Relaxed structures: RbTbS2

One point defect at a time was put into RbTbS2: Rb vacancy; Tb vacancy. The perfect cell has 28 atoms. Its lattice was held, and the atoms relaxed.

A neutral Rb vacancy in RbTbS2 (R-3m), 28-atom cell, spin-polarized, relaxed in PBEsol:
{"group": "R-3", "cell": {"a": 10.686, "c": 22.635}, "sites": [["Rb", "18f", 0.0565, 0.8062, 0.6667], ["S", "6c", 0, 0, 0.2312], ["S", "18f", 0.0473, 0.8082, 0.8952], ["S", "18f", 0.0486, 0.8108, 0.436], ["Tb", "3b", 0, 0, 0.5], ["Tb", "18f", 0.0468, 0.8099, 0.1662]]}

A neutral Tb vacancy in RbTbS2 (R-3m), 28-atom cell, spin-polarized, relaxed in PBEsol:
{"group": "R-3", "cell": {"a": 10.686, "c": 22.635}, "sites": [["Rb", "3b", 0, 0, 0.5], ["Rb", "18f", 0.0536, 0.824, 0.162], ["S", "6c", 0, 0, 0.2725], ["S", "18f", 0.0446, 0.8078, 0.3969], ["S", "18f", 0.0558, 0.7864, 0.9337], ["Tb", "18f", 0.0499, 0.8075, 0.6666]]}
